Relaxed structures: YPd4Sb2

Films of YPd4Sb2 with (001) faces were cut to different thicknesses. Each has the bulk's composition, and bare surfaces. Indices refer to the conventional cell of the ordered crystal (P42/mnm). The in-plane lattice was held at the bulk's, and all atoms relaxed.

The (001) surface of YPd4Sb2 (P42/mnm), 4.3 Å film, relaxed in r2SCAN (VASP):
14
Lattice="7.8754 0 0 0 7.8754 0 0 0 15.1509" pbc="T T F"
Sb 6.141 1.734 6.033
Sb 1.734 6.141 6.033
Pd 2.488 0.623 6.832
Pd 0.623 2.488 6.832
Pd 7.253 5.388 6.832
Pd 5.388 7.253 6.832
Y 3.938 3.938 7.022
Y 0 0 8.129
Pd 4.56 1.45 8.319
Pd 6.425 3.315 8.319
Pd 1.45 4.56 8.319
Pd 3.315 6.425 8.319
Sb 2.203 2.203 9.118
Sb 5.672 5.672 9.118

The (001) surface of YPd4Sb2 (P42/mnm), 4.3 Å film, relaxed in PBEsol (VASP):
14
Lattice="7.7926 0 0 0 7.7926 0 0 0 15.1509" pbc="T T F"
Sb 6.065 1.727 6.064
Sb 1.727 6.065 6.064
Pd 2.499 0.639 6.803
Pd 0.639 2.499 6.803
Pd 7.154 5.294 6.803
Pd 5.294 7.154 6.803
Y 3.896 3.896 7.05
Y 0 0 8.1
Pd 4.535 1.397 8.348
Pd 6.395 3.257 8.348
Pd 1.397 4.535 8.348
Pd 3.257 6.395 8.348
Sb 2.169 2.169 9.087
Sb 5.624 5.624 9.087

The (001) surface of YPd4Sb2 (P42/mnm), 6.5 Å film, relaxed in r2SCAN (VASP):
21
Lattice="7.8754 0 0 0 7.8754 0 0 0 17.3018" pbc="T T F"
Sb 6.124 1.752 6.406
Sb 1.752 6.124 6.406
Pd 2.772 0.744 6.597
Pd 0.744 2.772 6.597
Pd 7.132 5.104 6.597
Pd 5.104 7.132 6.597
Y 3.938 3.938 6.782
Y 0 0 8.651
Pd 4.72 1.203 8.651
Sb 2.2 2.2 8.651
Pd 6.672 3.155 8.651
Pd 1.203 4.72 8.651
Sb 5.675 5.675 8.651
Pd 3.155 6.672 8.651
Y 3.938 3.938 10.52
Pd 2.772 0.744 10.704
Pd 0.744 2.772 10.704
Pd 7.132 5.104 10.704
Pd 5.104 7.132 10.704
Sb 6.124 1.752 10.896
Sb 1.752 6.124 10.896

The (001) surface of YPd4Sb2 (P42/mnm), 6.5 Å film, relaxed in PBEsol (VASP):
21
Lattice="7.7926 0 0 0 7.7926 0 0 0 17.3018" pbc="T T F"
Sb 6.07 1.723 6.406
Sb 1.723 6.07 6.406
Pd 2.758 0.753 6.599
Pd 0.753 2.758 6.599
Pd 7.039 5.034 6.599
Pd 5.034 7.039 6.599
Y 3.896 3.896 6.791
Y 0 0 8.651
Pd 4.69 1.164 8.651
Sb 2.186 2.186 8.651
Pd 6.628 3.102 8.651
Pd 1.164 4.69 8.651
Sb 5.606 5.606 8.651
Pd 3.102 6.628 8.651
Y 3.896 3.896 10.511
Pd 2.758 0.753 10.702
Pd 0.753 2.758 10.702
Pd 7.039 5.034 10.702
Pd 5.034 7.039 10.702
Sb 6.07 1.723 10.896
Sb 1.723 6.07 10.896

The (001) surface of YPd4Sb2 (P42/mnm), 8.6 Å film, relaxed in r2SCAN (VASP):
28
Lattice="7.8754 0 0 0 7.8754 0 0 0 19.4528" pbc="T T F"
Sb 6.084 1.791 6.308
Sb 1.791 6.084 6.308
Pd 2.717 0.734 6.659
Pd 0.734 2.717 6.659
Pd 7.141 5.159 6.659
Pd 5.159 7.141 6.659
Y 3.938 3.938 6.81
Y 0 0 8.326
Pd 4.69 1.195 8.628
Pd 6.68 3.186 8.628
Pd 1.195 4.69 8.628
Pd 3.186 6.68 8.628
Sb 2.253 2.253 8.753
Sb 5.623 5.623 8.753
Sb 6.19 1.685 10.7
Sb 1.685 6.19 10.7
Pd 2.743 0.752 10.825
Pd 0.752 2.743 10.825
Pd 7.123 5.133 10.825
Pd 5.133 7.123 10.825
Y 3.938 3.938 11.127
Y 0 0 12.643
Pd 4.672 1.221 12.794
Pd 6.655 3.203 12.794
Pd 1.221 4.672 12.794
Pd 3.203 6.655 12.794
Sb 2.146 2.146 13.145
Sb 5.729 5.729 13.145

The (001) surface of YPd4Sb2 (P42/mnm), 8.6 Å film, relaxed in PBEsol (VASP):
28
Lattice="7.7926 0 0 0 7.7926 0 0 0 19.4528" pbc="T T F"
Sb 6.038 1.754 6.335
Sb 1.754 6.038 6.335
Pd 2.713 0.747 6.655
Pd 0.747 2.713 6.655
Pd 7.045 5.079 6.655
Pd 5.079 7.045 6.655
Y 3.896 3.896 6.79
Y 0 0 8.399
Pd 4.667 1.154 8.638
Pd 6.639 3.126 8.638
Pd 1.154 4.667 8.638
Pd 3.126 6.639 8.638
Sb 2.241 2.241 8.738
Sb 5.551 5.551 8.738
Sb 6.138 1.655 10.715
Sb 1.655 6.138 10.715
Pd 2.742 0.771 10.815
Pd 0.771 2.742 10.815
Pd 7.022 5.05 10.815
Pd 5.05 7.022 10.815
Y 3.896 3.896 11.053
Y 0 0 12.662
Pd 4.644 1.183 12.798
Pd 6.61 3.149 12.798
Pd 1.183 4.644 12.798
Pd 3.149 6.61 12.798
Sb 2.142 2.142 13.118
Sb 5.651 5.651 13.118

The (001) surface of YPd4Sb2 (P42/mnm), 10.8 Å film, relaxed in r2SCAN (VASP):
35
Lattice="7.8754 0 0 0 7.8754 0 0 0 21.6037" pbc="T T F"
Sb 6.078 1.797 6.344
Sb 1.797 6.078 6.344
Pd 2.728 0.727 6.637
Pd 0.727 2.728 6.637
Pd 7.149 5.148 6.637
Pd 5.148 7.149 6.637
Y 3.938 3.938 6.761
Y 0 0 8.317
Pd 4.717 1.19 8.669
Sb 2.246 2.246 8.683
Pd 6.685 3.158 8.669
Pd 1.19 4.717 8.669
Sb 5.629 5.629 8.683
Pd 3.158 6.685 8.669
Pd 2.785 0.759 10.802
Sb 6.229 1.646 10.802
Pd 0.759 2.785 10.802
Y 3.938 3.938 10.802
Pd 7.116 5.091 10.802
Sb 1.646 6.229 10.802
Pd 5.091 7.116 10.802
Pd 4.717 1.19 12.935
Sb 2.246 2.246 12.921
Pd 6.685 3.158 12.935
Pd 1.19 4.717 12.935
Sb 5.629 5.629 12.921
Pd 3.158 6.685 12.935
Y 0 0 13.287
Y 3.938 3.938 14.843
Pd 2.728 0.727 14.967
Pd 0.727 2.728 14.967
Pd 7.149 5.148 14.967
Pd 5.148 7.149 14.967
Sb 6.078 1.797 15.259
Sb 1.797 6.078 15.259

The (001) surface of YPd4Sb2 (P42/mnm), 10.8 Å film, relaxed in PBEsol (VASP):
35
Lattice="7.7926 0 0 0 7.7926 0 0 0 21.6037" pbc="T T F"
Sb 6.029 1.763 6.367
Sb 1.763 6.029 6.367
Pd 2.72 0.737 6.646
Pd 0.737 2.72 6.646
Pd 7.056 5.072 6.646
Pd 5.072 7.056 6.646
Y 3.896 3.896 6.787
Y 0 0 8.389
Pd 4.679 1.162 8.672
Sb 2.222 2.222 8.694
Pd 6.631 3.114 8.672
Pd 1.162 4.679 8.672
Sb 5.571 5.571 8.694
Pd 3.114 6.631 8.672
Pd 2.77 0.762 10.802
Sb 6.165 1.628 10.802
Pd 0.762 2.77 10.802
Y 3.896 3.896 10.802
Pd 7.031 5.023 10.802
Sb 1.628 6.165 10.802
Pd 5.023 7.031 10.802
Pd 4.679 1.162 12.932
Sb 2.222 2.222 12.909
Pd 6.631 3.114 12.932
Pd 1.162 4.679 12.932
Sb 5.571 5.571 12.909
Pd 3.114 6.631 12.932
Y 0 0 13.215
Y 3.896 3.896 14.817
Pd 2.72 0.737 14.958
Pd 0.737 2.72 14.958
Pd 7.056 5.072 14.958
Pd 5.072 7.056 14.958
Sb 6.029 1.763 15.237
Sb 1.763 6.029 15.237
